Computed properties of V2IrNiSi2 (R3m)

V2IrNiSi2 was derived from V2CoNiSi2 (R3m; itself made from NiSi2 by substitution) by replacing Co by Ir.

The geometry is from PBEsol (VASP, 500 eV cutoff) under symmetry constraints. Values from the machine-learned potential PET-OMat-S and SCAN (VASP) follow a separate relaxation.

Computing times, on virtual CPUs of a shared server
Method | k-points | One run
PBEsol (VASP) | 11×11×11 | 3.2 min on 4 CPUs
SCAN (VASP) | 11×11×11 | 5.2 min on 16 CPUs
PET-OMat-S | n/a | under 1 s on 1 CPU
One run is the wall time to compute the 6-atom cell from scratch, at fixed geometry with those k-points, plus any analysis of its bands, orbitals and charges, which differs between methods.

The density of states is a broadened average over interpolated bands, and can be 20% or more from the value at the Fermi level itself. Bulk V2IrNiSi2 was computed with parallel spins. At its relaxed geometry under PBEsol, one antiparallel start ends about 35 meV per magnetic atom higher, and no other order was tried.

The crystal is trigonal, R3m (No. 160, hexagonal axes), with a = 3.937 Å, c = 19.272 Å. Its sites are Si 3a (0, 0, 0.1289), 3a (0, 0, 0.6207); V 3a (0, 0, 0.3786), 3a (0, 0, 0.8719); Ir 3a (0, 0, 0.0004); Ni 3a (0, 0, 0.4996).

At 0 K, PET-OMat-S finds no imaginary vibration in a supercell of 48 atoms.

Property | Method and value
Formation energy (eV/atom) | PBEsol gives −0.474, PET-OMat-S gives −0.473
Spin moment per atom (μB) | PBEsol gives 0.16, SCAN gives 0.17
Volume per atom (Å³) | PBEsol gives 14.37, PET-OMat-S gives 14.80, SCAN gives 14.37
Bulk modulus (GPa) | PET-OMat-S gives 175
Density of states at E_F (states/eV per atom) | PBEsol gives 0.83, SCAN gives 0.58

It has no band gap in PBEsol, and the states at the Fermi level are mainly V d.